Relaxed structures: Sc2Sb2S3Se3

In Sc2Sb2S3Se3, one S atom in 12 (site 1 of 3) was replaced by N or Cl. All runs used one cell of 40 atoms, in which the atoms and the lattice relaxed.

Sc2Sb2S3Se3 (R3m), relaxed in r2SCAN+D3(BJ) (our DFT code):
{"group": "R3m", "cell": {"a": 3.868, "c": 55.664}, "sites": [["S", "3a", 0, 0, 0.391], ["S", "3a", 0, 0, 0.6114], ["S", "3a", 0, 0, 0.8929], ["Sb", "3a", 0, 0, 0.2013], ["Sb", "3a", 0, 0, 0.6993], ["Sc", "3a", 0, 0, 0.2986], ["Sc", "3a", 0, 0, 0.8008], ["Se", "3a", 0, 0, 0.1099], ["Se", "3a", 0, 0, 0.4983], ["Se", "3a", 0, 0, 0.9964]]}

Sc2Sb2S3Se3 (R3m), relaxed in rVV10 (our DFT code):
{"group": "R3m", "cell": {"a": 3.931, "c": 55.838}, "sites": [["S", "3a", 0, 0, 0.3919], ["S", "3a", 0, 0, 0.6109], ["S", "3a", 0, 0, 0.8939], ["Sb", "3a", 0, 0, 0.2019], ["Sb", "3a", 0, 0, 0.6999], ["Sc", "3a", 0, 0, 0.298], ["Sc", "3a", 0, 0, 0.8003], ["Se", "3a", 0, 0, 0.1093], ["Se", "3a", 0, 0, 0.4978], ["Se", "3a", 0, 0, 0.996]]}

Sc2Sb2S3Se3 (R3m), relaxed in r2SCAN+rVV10 (our DFT code):
{"group": "R3m", "cell": {"a": 3.873, "c": 55.796}, "sites": [["S", "3a", 0, 0, 0.3909], ["S", "3a", 0, 0, 0.6115], ["S", "3a", 0, 0, 0.8928], ["Sb", "3a", 0, 0, 0.2012], ["Sb", "3a", 0, 0, 0.6993], ["Sc", "3a", 0, 0, 0.2987], ["Sc", "3a", 0, 0, 0.8008], ["Se", "3a", 0, 0, 0.11], ["Se", "3a", 0, 0, 0.4982], ["Se", "3a", 0, 0, 0.9965]]}

Sc2Sb2S3Se3 (R3m), relaxed in HSE06+D3(BJ) (our DFT code):
{"group": "R3m", "cell": {"a": 3.82, "c": 54.232}, "sites": [["S", "3a", 0, 0, 0.1061], ["S", "3a", 0, 0, 0.3898], ["S", "3a", 0, 0, 0.6079], ["Sb", "3a", 0, 0, 0.3], ["Sb", "3a", 0, 0, 0.7982], ["Sc", "3a", 0, 0, 0.1997], ["Sc", "3a", 0, 0, 0.7017], ["Se", "3a", 0, 0, 0.0035], ["Se", "3a", 0, 0, 0.5017], ["Se", "3a", 0, 0, 0.8915]]}

Sc2Sb2S3Se3 (R3m), relaxed in rev-vdW-DF2 (CP2K):
{"group": "R3m", "cell": {"a": 3.898, "c": 55.594}, "sites": [["S", "3a", 0, 0, 0.3923], ["S", "3a", 0, 0, 0.6109], ["S", "3a", 0, 0, 0.8945], ["Sb", "3a", 0, 0, 0.2018], ["Sb", "3a", 0, 0, 0.6996], ["Sc", "3a", 0, 0, 0.298], ["Sc", "3a", 0, 0, 0.8004], ["Se", "3a", 0, 0, 0.1092], ["Se", "3a", 0, 0, 0.4976], ["Se", "3a", 0, 0, 0.9957]]}

N substituting for S (site 1 of 3) in Sc2Sb2S3Se3 (R3m), 1 in 12, relaxed in r2SCAN+D3(BJ) (our DFT code):
{"group": "R3m", "cell": {"a": 7.68, "c": 55.351}, "sites": [["N", "3a", 0, 0, 0.38], ["S", "3a", 0, 0, 0.1061], ["S", "3a", 0, 0, 0.6098], ["S", "9b", 0.0008, 0.5004, 0.6092], ["S", "9b", 0.0031, 0.5016, 0.1058], ["S", "9b", 0.1667, 0.3335, 0.7226], ["Sb", "3a", 0, 0, 0.3008], ["Sb", "3a", 0, 0, 0.7975], ["Sb", "9b", 0.1667, 0.3334, 0.1314], ["Sb", "9b", 0.1685, 0.337, 0.6357], ["Sc", "3a", 0, 0, 0.1989], ["Sc", "3a", 0, 0, 0.7028], ["Sc", "9b", 0, 0.5, 0.1991], ["Sc", "9b", 0.1864, 0.3729, 0.0375], ["Se", "3a", 0, 0, 0.0037], ["Se", "3a", 0, 0, 0.5015], ["Se", "3a", 0, 0, 0.8903], ["Se", "9b", 0.0004, 0.5002, 0.8903], ["Se", "9b", 0.0012, 0.5006, 0.5013], ["Se", "9b", 0.1686, 0.3372, 0.3368]]}

N substituting for S (site 1 of 3) in Sc2Sb2S3Se3 (R3m), 1 in 12, relaxed in rVV10 (our DFT code):
{"group": "R3m", "cell": {"a": 7.81, "c": 55.475}, "sites": [["N", "3a", 0, 0, 0.6191], ["S", "3a", 0, 0, 0.3911], ["S", "3a", 0, 0, 0.8951], ["S", "9b", 0.0004, 0.5002, 0.6102], ["S", "9b", 0.1671, 0.3341, 0.7251], ["S", "9b", 0.1683, 0.3366, 0.2288], ["Sb", "3a", 0, 0, 0.2033], ["Sb", "3a", 0, 0, 0.6996], ["Sb", "9b", 0.0001, 0.5001, 0.2027], ["Sb", "9b", 0.0043, 0.5021, 0.6982], ["Sc", "3a", 0, 0, 0.2965], ["Sc", "3a", 0, 0, 0.8006], ["Sc", "9b", 0.0412, 0.5206, 0.2952], ["Sc", "9b", 0.1667, 0.3334, 0.1338], ["Se", "3a", 0, 0, 0.109], ["Se", "3a", 0, 0, 0.4981], ["Se", "3a", 0, 0, 0.9958], ["Se", "9b", 0.0035, 0.5017, 0.9959], ["Se", "9b", 0.1669, 0.3337, 0.4424], ["Se", "9b", 0.1673, 0.3347, 0.8317]]}

N substituting for S (site 1 of 3) in Sc2Sb2S3Se3 (R3m), 1 in 12, relaxed in r2SCAN+rVV10 (our DFT code):
{"group": "R3m", "cell": {"a": 7.692, "c": 55.49}, "sites": [["N", "3a", 0, 0, 0.3799], ["S", "3a", 0, 0, 0.1061], ["S", "3a", 0, 0, 0.6099], ["S", "9b", 0.0009, 0.5004, 0.6092], ["S", "9b", 0.0031, 0.5016, 0.1058], ["S", "9b", 0.1667, 0.3334, 0.7226], ["Sb", "3a", 0, 0, 0.3009], ["Sb", "3a", 0, 0, 0.7975], ["Sb", "9b", 0.1667, 0.3334, 0.1315], ["Sb", "9b", 0.1685, 0.337, 0.6357], ["Sc", "3a", 0, 0, 0.1989], ["Sc", "3a", 0, 0, 0.7028], ["Sc", "9b", 0, 0.5, 0.1991], ["Sc", "9b", 0.1865, 0.3729, 0.0374], ["Se", "3a", 0, 0, 0.0036], ["Se", "3a", 0, 0, 0.5015], ["Se", "3a", 0, 0, 0.8903], ["Se", "9b", 0.0004, 0.5002, 0.8903], ["Se", "9b", 0.0012, 0.5006, 0.5013], ["Se", "9b", 0.1686, 0.3372, 0.3367]]}

N substituting for S (site 1 of 3) in Sc2Sb2S3Se3 (R3m), 1 in 12, relaxed in HSE06+D3(BJ) (our DFT code):
{"group": "R3m", "cell": {"a": 7.575, "c": 53.946}, "sites": [["N", "3a", 0, 0, 0.6191], ["S", "3a", 0, 0, 0.3909], ["S", "3a", 0, 0, 0.895], ["S", "9b", 0.0002, 0.5001, 0.3921], ["S", "9b", 0.1669, 0.3337, 0.9428], ["S", "9b", 0.1687, 0.3375, 0.2288], ["Sb", "3a", 0, 0, 0.2033], ["Sb", "3a", 0, 0, 0.7], ["Sb", "9b", 0.0002, 0.5001, 0.2025], ["Sb", "9b", 0.0048, 0.5024, 0.6981], ["Sc", "3a", 0, 0, 0.2971], ["Sc", "3a", 0, 0, 0.8006], ["Sc", "9b", 0, 0.5, 0.8005], ["Sc", "9b", 0.0387, 0.5193, 0.2955], ["Se", "3a", 0, 0, 0.1082], ["Se", "3a", 0, 0, 0.4985], ["Se", "3a", 0, 0, 0.9955], ["Se", "9b", 0.004, 0.502, 0.9967], ["Se", "9b", 0.1669, 0.3338, 0.4416], ["Se", "9b", 0.1675, 0.335, 0.8321]]}

N substituting for S (site 1 of 3) in Sc2Sb2S3Se3 (R3m), 1 in 12, relaxed in rev-vdW-DF2 (CP2K):
{"group": "R3m", "cell": {"a": 7.748, "c": 55.103}, "sites": [["N", "3a", 0, 0, 0.6188], ["S", "3a", 0, 0, 0.3914], ["S", "3a", 0, 0, 0.896], ["S", "9b", 0.0002, 0.5001, 0.6099], ["S", "9b", 0.1672, 0.3343, 0.7254], ["S", "9b", 0.1683, 0.3365, 0.2296], ["Sb", "3a", 0, 0, 0.2034], ["Sb", "3a", 0, 0, 0.6992], ["Sb", "9b", 0.0002, 0.5001, 0.2028], ["Sb", "9b", 0.0045, 0.5022, 0.6978], ["Sc", "3a", 0, 0, 0.2964], ["Sc", "3a", 0, 0, 0.8008], ["Sc", "9b", 0.0405, 0.5202, 0.2951], ["Sc", "9b", 0.1667, 0.3334, 0.134], ["Se", "3a", 0, 0, 0.109], ["Se", "3a", 0, 0, 0.4981], ["Se", "3a", 0, 0, 0.9949], ["Se", "9b", 0.0035, 0.5018, 0.9954], ["Se", "9b", 0.1669, 0.3338, 0.4424], ["Se", "9b", 0.1673, 0.3347, 0.8316]]}

Cl substituting for S (site 1 of 3) in Sc2Sb2S3Se3 (R3m), 1 in 12, relaxed in r2SCAN+D3(BJ) (our DFT code):
{"group": "R3m", "cell": {"a": 7.728, "c": 55.836}, "sites": [["Cl", "3a", 0, 0, 0.3899], ["S", "3a", 0, 0, 0.1076], ["S", "3a", 0, 0, 0.6074], ["S", "9b", 0, 0.5, 0.389], ["S", "9b", 0.0006, 0.5003, 0.1076], ["S", "9b", 0.1672, 0.3345, 0.9416], ["Sb", "3a", 0, 0, 0.3015], ["Sb", "3a", 0, 0, 0.799], ["Sb", "9b", 0.0004, 0.5002, 0.7991], ["Sb", "9b", 0.0012, 0.5006, 0.2983], ["Sc", "3a", 0, 0, 0.1994], ["Sc", "3a", 0, 0, 0.7012], ["Sc", "9b", 0.0001, 0.5, 0.1994], ["Sc", "9b", 0.0145, 0.5073, 0.7004], ["Se", "3a", 0, 0, 0.0042], ["Se", "3a", 0, 0, 0.5021], ["Se", "3a", 0, 0, 0.8903], ["Se", "9b", 0.0003, 0.5001, 0.8903], ["Se", "9b", 0.0004, 0.5002, 0.5021], ["Se", "9b", 0.0051, 0.5025, 0.0046]]}

Cl substituting for S (site 1 of 3) in Sc2Sb2S3Se3 (R3m), 1 in 12, relaxed in rVV10 (our DFT code):
{"group": "R3m", "cell": {"a": 7.856, "c": 56.039}, "sites": [["Cl", "3a", 0, 0, 0.3905], ["S", "3a", 0, 0, 0.1064], ["S", "3a", 0, 0, 0.6066], ["S", "9b", 0, 0.5, 0.3895], ["S", "9b", 0.0002, 0.5001, 0.1065], ["S", "9b", 0.1671, 0.3341, 0.9407], ["Sb", "3a", 0, 0, 0.3007], ["Sb", "3a", 0, 0, 0.7984], ["Sb", "9b", 0.0005, 0.5002, 0.7984], ["Sb", "9b", 0.0014, 0.5007, 0.298], ["Sc", "3a", 0, 0, 0.1998], ["Sc", "3a", 0, 0, 0.7019], ["Sc", "9b", 0.0001, 0.5001, 0.1998], ["Sc", "9b", 0.0151, 0.5075, 0.7011], ["Se", "3a", 0, 0, 0.0048], ["Se", "3a", 0, 0, 0.5025], ["Se", "3a", 0, 0, 0.8909], ["Se", "9b", 0.0001, 0.5001, 0.8909], ["Se", "9b", 0.005, 0.5025, 0.0051], ["Se", "9b", 0.1668, 0.3335, 0.8358]]}

Cl substituting for S (site 1 of 3) in Sc2Sb2S3Se3 (R3m), 1 in 12, relaxed in r2SCAN+rVV10 (our DFT code):
{"group": "R3m", "cell": {"a": 7.74, "c": 55.976}, "sites": [["Cl", "3a", 0, 0, 0.3899], ["S", "3a", 0, 0, 0.1076], ["S", "3a", 0, 0, 0.6074], ["S", "9b", 0.0001, 0.5, 0.389], ["S", "9b", 0.0007, 0.5003, 0.1076], ["S", "9b", 0.1672, 0.3344, 0.9416], ["Sb", "3a", 0, 0, 0.3015], ["Sb", "3a", 0, 0, 0.7991], ["Sb", "9b", 0.0004, 0.5002, 0.7992], ["Sb", "9b", 0.0011, 0.5006, 0.2983], ["Sc", "3a", 0, 0, 0.1994], ["Sc", "3a", 0, 0, 0.7011], ["Sc", "9b", 0.0001, 0.5, 0.1994], ["Sc", "9b", 0.0145, 0.5073, 0.7004], ["Se", "3a", 0, 0, 0.0042], ["Se", "3a", 0, 0, 0.5021], ["Se", "3a", 0, 0, 0.8903], ["Se", "9b", 0.0003, 0.5001, 0.8903], ["Se", "9b", 0.0004, 0.5002, 0.5021], ["Se", "9b", 0.0053, 0.5026, 0.0046]]}

Cl substituting for S (site 1 of 3) in Sc2Sb2S3Se3 (R3m), 1 in 12, relaxed in HSE06+D3(BJ) (our DFT code):
{"group": "R3m", "cell": {"a": 7.63, "c": 54.439}, "sites": [["Cl", "3a", 0, 0, 0.3908], ["S", "3a", 0, 0, 0.1066], ["S", "3a", 0, 0, 0.6066], ["S", "9b", 0.0004, 0.5002, 0.3901], ["S", "9b", 0.0008, 0.5004, 0.1067], ["S", "9b", 0.1671, 0.3341, 0.9403], ["Sb", "3a", 0, 0, 0.3001], ["Sb", "3a", 0, 0, 0.7985], ["Sb", "9b", 0, 0.5, 0.2979], ["Sb", "9b", 0.0005, 0.5003, 0.7987], ["Sc", "3a", 0, 0, 0.1999], ["Sc", "3a", 0, 0, 0.7013], ["Sc", "9b", 0.0001, 0.5001, 0.1999], ["Sc", "9b", 0.0139, 0.5069, 0.7008], ["Se", "3a", 0, 0, 0.0041], ["Se", "3a", 0, 0, 0.5022], ["Se", "3a", 0, 0, 0.8917], ["Se", "9b", 0.0002, 0.5001, 0.8917], ["Se", "9b", 0.0006, 0.5003, 0.5021], ["Se", "9b", 0.0046, 0.5023, 0.0043]]}

Cl substituting for S (site 1 of 3) in Sc2Sb2S3Se3 (R3m), 1 in 12, relaxed in rev-vdW-DF2 (CP2K):
{"group": "R3m", "cell": {"a": 7.788, "c": 55.816}, "sites": [["Cl", "3a", 0, 0, 0.3905], ["S", "3a", 0, 0, 0.106], ["S", "3a", 0, 0, 0.6062], ["S", "9b", 0.0004, 0.5002, 0.1061], ["S", "9b", 0.1668, 0.3336, 0.7229], ["S", "9b", 0.1671, 0.3343, 0.9401], ["Sb", "3a", 0, 0, 0.3006], ["Sb", "3a", 0, 0, 0.7986], ["Sb", "9b", 0.0005, 0.5002, 0.7986], ["Sb", "9b", 0.001, 0.5005, 0.2983], ["Sc", "3a", 0, 0, 0.1997], ["Sc", "3a", 0, 0, 0.7018], ["Sc", "9b", 0.0001, 0.5, 0.1998], ["Sc", "9b", 0.0152, 0.5076, 0.7011], ["Se", "3a", 0, 0, 0.0049], ["Se", "3a", 0, 0, 0.5027], ["Se", "3a", 0, 0, 0.891], ["Se", "9b", 0.0003, 0.5002, 0.891], ["Se", "9b", 0.0004, 0.5002, 0.5027], ["Se", "9b", 0.004, 0.502, 0.0054]]}
